Computed properties of B3N2P (R32)

The starting structure is that of BN (P6_3/mmc), with 1/3 of the N replaced by P in one ordered arrangement.

VASP relaxed the cell in r2SCAN+rVV10, with PBE PAW potentials (B, N, P), a 520 eV cutoff, Gaussian smearing of 0.02 eV. That geometry also served for the hybrid HSE06 (VASP) and TPSS (VASP). A copy was also relaxed with rev-vdW-DF2 (VASP).

Computing times, on virtual CPUs of a shared Intel Xeon server
Method | k-points | One run
r2SCAN+rVV10 (VASP) | 7×7×7 | not given
rev-vdW-DF2 (VASP) | 7×7×7 | not given
TPSS (VASP) | 7×7×7 | not given
TASK (GPAW) | 7×7×7 | 23 min on 2 CPUs
SCAN0 (VASP) | 4×4×4 | not given
HSE06 (VASP) | 4×4×4 | not given
One run is the wall time to compute the 12-atom cell from scratch, at fixed geometry with those k-points, plus any analysis of its bands, orbitals and charges, which differs between methods.

The formation energy's elemental references include orthorhombic P.

Trigonal, R32 (No. 155, hexagonal axes), with a = 4.433 Å, c = 26.438 Å
B 9e (0, 0.3333, 1/2), 9d (0, 0.3225, 0)
N 9e (0, 0.6664, 1/2), 3a (0, 0, 0)
P 6c (0, 0, 0.3762)

Property | Method and value
Band gap (eV) | r2SCAN+rVV10 gives 1.99, HSE06 gives 2.67, rev-vdW-DF2 gives 1.66, TPSS gives 1.77
Formation energy (eV/atom) | r2SCAN+rVV10 gives −0.728, rev-vdW-DF2 gives −0.668
Volume per atom (Å³) | r2SCAN+rVV10 gives 12.50, rev-vdW-DF2 gives 12.50
Bulk modulus (GPa) | rev-vdW-DF2 gives 58
Harmonic-mean electron mass (m_e) | TPSS gives 1.127
Harmonic-mean hole mass (m_e) | r2SCAN+rVV10 gives 0.86, rev-vdW-DF2 gives 0.88, TPSS gives 0.88

In r2SCAN+rVV10 the gap is indirect; the valence edge is mainly N p and P p; the conduction edge is mainly B p and P p. The tight-binding model GFN1-xTB disagrees on the harmonic-mean hole mass, giving 2.23 m_e. SCAN0 typically makes a semiconductor's gap 0.7 eV too wide. The hybrid SCAN0 in the program VASP disagrees on the band gap, giving 3.60 eV.

At 0 K, rev-vdW-DF2 finds it unstable, with imaginary vibration at the zone centre (down to 72i cm⁻¹).